Relaxed structures: Ti3NbO8

Biaxial strain was applied to Ti3NbO8 in the (100) plane. Positive strain is tensile. Indices refer to the conventional cell of the ordered crystal (P2/m). On the tetragonal axes of the simpler crystal in which Ti and Nb aren't told apart, (100) is of the type {100}. The atoms and the rest of the lattice relaxed, so that the only stress is the imposed one.

Ti3NbO8 (P2/m), -3% biaxial strain in the (100) plane, relaxed in PBE (VASP) (doubtful):
{"group": "P2/m", "cell": {"a": 4.873, "b": 2.893, "c": 9.136, "beta": 90.63}, "sites": [["Nb", "1f", 0, 0.5, 0.5], ["O", "2m", 0.1772, 0, 0.8947], ["O", "2m", 0.2007, 0, 0.388], ["O", "2n", 0.3091, 0.5, 0.6475], ["O", "2n", 0.3232, 0.5, 0.1406], ["Ti", "1b", 0, 0.5, 0], ["Ti", "2m", 0.4948, 0, 0.7587]]}

Ti3NbO8 (P2/m), -1.5% biaxial strain in the (100) plane, relaxed in PBE (VASP) (doubtful):
{"group": "P2/m", "cell": {"a": 4.792, "b": 2.938, "c": 9.277, "beta": 90.6}, "sites": [["Nb", "1f", 0, 0.5, 0.5], ["O", "2m", 0.184, 0, 0.8988], ["O", "2m", 0.2057, 0, 0.3928], ["O", "2n", 0.3032, 0.5, 0.6513], ["O", "2n", 0.317, 0.5, 0.1453], ["Ti", "1b", 0, 0.5, 0], ["Ti", "2m", 0.4949, 0, 0.7587]]}

Ti3NbO8 (P2/m), +1.5% biaxial strain in the (100) plane, relaxed in PBE (VASP):
{"group": "P2/m", "cell": {"a": 4.623, "b": 3.027, "c": 9.56, "beta": 90.59}, "sites": [["Nb", "1f", 0, 0.5, 0.5], ["O", "2m", 0.1984, 0, 0.9056], ["O", "2m", 0.2093, 0, 0.4028], ["O", "2n", 0.2955, 0.5, 0.6568], ["O", "2n", 0.3031, 0.5, 0.1538], ["Ti", "1b", 0, 0.5, 0], ["Ti", "2m", 0.4933, 0, 0.7603]]}

Ti3NbO8 (P2/m), +3% biaxial strain in the (100) plane, relaxed in PBE (VASP):
{"group": "P2/m", "cell": {"a": 4.543, "b": 3.072, "c": 9.701, "beta": 90.64}, "sites": [["Nb", "1f", 0, 0.5, 0.5], ["O", "2m", 0.2022, 0, 0.9074], ["O", "2m", 0.2101, 0, 0.4064], ["O", "2n", 0.2929, 0.5, 0.6585], ["O", "2n", 0.2995, 0.5, 0.1561], ["Ti", "1b", 0, 0.5, 0], ["Ti", "2m", 0.4924, 0, 0.7611]]}

Ti3NbO8 (P2/m), +3% biaxial strain in the (100) plane, other dimensions held, relaxed in PBE (VASP):
{"group": "P2/m", "cell": {"a": 4.707, "b": 3.072, "c": 9.701, "beta": 90.59}, "sites": [["Nb", "1f", 0, 0.5, 0.5], ["O", "2m", 0.195, 0, 0.9051], ["O", "2m", 0.2006, 0, 0.4055], ["O", "2n", 0.2969, 0.5, 0.6565], ["O", "2n", 0.3091, 0.5, 0.1538], ["Ti", "1b", 0, 0.5, 0], ["Ti", "2m", 0.4874, 0, 0.7622]]}
